Computed properties of Hf5ZrRh4Cu2 (I4/mmm)

This crystal was derived from Hf3Co2Cu (P4/mmm) by replacing Co by Rh, then replacing 16.7% of the Hf by Zr in an ordered pattern.

Method
Our DFT code relaxed the cell in r2SCAN, with our DFT code's soft PAW datasets, plane waves to 500 eV, Gaussian smearing of 0.1 eV. That geometry also served for LDA (VASP). A copy was also relaxed with PBEsol (our DFT code) and the machine-learned potential PET-MAD-S 1.6.

Computing times, on virtual CPUs of a shared AMD EPYC server
Method | k-points | One run
r2SCAN (our DFT code) | 7×7×7 | 1.7 min on 1 CPU
PBEsol (our DFT code) | 7×7×7 | 67 s on 1 CPU
LDA (VASP) | 7×7×7 | not given
r2SCAN+rVV10 (our DFT code) | 7×7×7 | 45 s on 2 CPUs
OFR2 (VASP) | 7×7×7 | not given
PET-MAD-S 1.6 | n/a | under 1 s on 1 CPU
One run is the wall time to compute the 12-atom cell from scratch, at fixed geometry with those k-points, plus any analysis of its bands, orbitals and charges, which differs between methods.

The density of states is a broadened average over interpolated bands, and can be 20% or more from the value at the Fermi level itself.

Structure
data_Hf5ZrRh4Cu2
_symmetry_space_group_name_H-M 'I4/mmm'
_symmetry_Int_Tables_number 139
_cell_length_a 4.624
_cell_length_b 4.624
_cell_length_c 19.205
_cell_angle_alpha 90
_cell_angle_beta 90
_cell_angle_gamma 90
loop_
_atom_site_label
_atom_site_fract_x
_atom_site_fract_y
_atom_site_fract_z
Rh1 0 0.5 0.0844
Cu1 0 0.5 0.25
Zr1 0 0 0
Hf1 0 0 0.5
Hf2 0 0 0.1676
Hf3 0 0 0.3328

Properties
Method | Formation energy (eV/atom) | Volume per atom (Å³) | Bulk modulus (GPa) | Density of states within 0.4 eV of E_F (states/eV per atom)
r2SCAN | −0.624 | 17.11 | n/a | 0.73
PBEsol | −0.589 | 16.78 | 173 | 0.77
PET-MAD-S 1.6 | −0.612 | 17.20 | 141 | n/a
LDA | n/a | n/a | n/a | 0.80

It has no band gap in r2SCAN, and the states at the Fermi level are mainly Hf d and Rh d.

Stability
At 0 K, r2SCAN finds no imaginary vibration at the zone centre, though PET-MAD-S 1.6 finds it unstable, with imaginary vibration in a supercell of 48 atoms (down to 27i cm⁻¹). Its r2SCAN energy of mixing from Hf3Rh2Cu and Zr3Rh2Cu in the P4/mmm structure is +7 meV/atom.